Relaxed structures: GeSi3

Hydrostatic pressure was applied to GeSi3. The atoms and the lattice relaxed at each pressure.

GeSi3 (P-4m2), relaxed in r2SCAN (VASP):
{"group": "P-4m2", "cell": {"a": 3.884, "c": 5.486}, "sites": [["Ge", "1b", 0.5, 0.5, 0], ["Si", "1d", 0, 0, 0.5], ["Si", "2g", 0, 0.5, 0.7449]]}

GeSi3 (P-4m2), at 0.5 GPa, relaxed in r2SCAN (VASP):
{"group": "P-4m2", "cell": {"a": 3.877, "c": 5.476}, "sites": [["Ge", "1b", 0.5, 0.5, 0], ["Si", "1d", 0, 0, 0.5], ["Si", "2g", 0, 0.5, 0.7449]]}

GeSi3 (P-4m2), at 0.5 GPa, relaxed in PBEsol (VASP):
{"group": "P-4m2", "cell": {"a": 3.874, "c": 5.468}, "sites": [["Ge", "1b", 0.5, 0.5, 0], ["Si", "1d", 0, 0, 0.5], ["Si", "2g", 0, 0.5, 0.745]]}

GeSi3 (P-4m2), at 0.5 GPa, relaxed in LDA (GPAW):
{"group": "P-4m2", "cell": {"a": 3.855, "c": 5.441}, "sites": [["Ge", "1b", 0.5, 0.5, 0], ["Si", "1d", 0, 0, 0.5], ["Si", "2g", 0, 0.5, 0.7447]]}

GeSi3 (P-4m2), at 1 GPa, relaxed in r2SCAN (VASP):
{"group": "P-4m2", "cell": {"a": 3.87, "c": 5.466}, "sites": [["Ge", "1b", 0.5, 0.5, 0], ["Si", "1d", 0, 0, 0.5], ["Si", "2g", 0, 0.5, 0.7449]]}

GeSi3 (P-4m2), at 1 GPa, relaxed in PBEsol (VASP):
{"group": "P-4m2", "cell": {"a": 3.867, "c": 5.458}, "sites": [["Ge", "1b", 0.5, 0.5, 0], ["Si", "1d", 0, 0, 0.5], ["Si", "2g", 0, 0.5, 0.745]]}

GeSi3 (P-4m2), at 1 GPa, relaxed in LDA (GPAW):
{"group": "P-4m2", "cell": {"a": 3.848, "c": 5.431}, "sites": [["Ge", "1b", 0.5, 0.5, 0], ["Si", "1d", 0, 0, 0.5], ["Si", "2g", 0, 0.5, 0.7447]]}

GeSi3 (P-4m2), at 2 GPa, relaxed in r2SCAN (VASP):
{"group": "P-4m2", "cell": {"a": 3.857, "c": 5.447}, "sites": [["Ge", "1b", 0.5, 0.5, 0], ["Si", "1d", 0, 0, 0.5], ["Si", "2g", 0, 0.5, 0.745]]}

GeSi3 (P-4m2), at 2 GPa, relaxed in PBEsol (VASP):
{"group": "P-4m2", "cell": {"a": 3.854, "c": 5.438}, "sites": [["Ge", "1b", 0.5, 0.5, 0], ["Si", "1d", 0, 0, 0.5], ["Si", "2g", 0, 0.5, 0.745]]}

GeSi3 (P-4m2), at 2 GPa, relaxed in LDA (GPAW):
{"group": "P-4m2", "cell": {"a": 3.835, "c": 5.412}, "sites": [["Ge", "1b", 0.5, 0.5, 0], ["Si", "1d", 0, 0, 0.5], ["Si", "2g", 0, 0.5, 0.7446]]}
